Relaxed structures: Mo

In pure Mo, a fraction x of the Mo atoms was replaced by Ta. Every composition used one cell of 4 atoms, and the atoms and the lattice relaxed.

TaMo3 (Fm-3m), relaxed in LDA (GPAW):
{"group": "Fm-3m", "cell": {"a": 6.276}, "sites": [["Mo", "4b", 0, 0, 0.5], ["Mo", "8c", 0.25, 0.25, 0.25], ["Ta", "4a", 0, 0, 0]]}

Ta3Mo (Fm-3m), relaxed in LDA (GPAW):
{"group": "Fm-3m", "cell": {"a": 6.419}, "sites": [["Mo", "4a", 0, 0, 0], ["Ta", "4b", 0, 0, 0.5], ["Ta", "8c", 0.25, 0.25, 0.25]]}
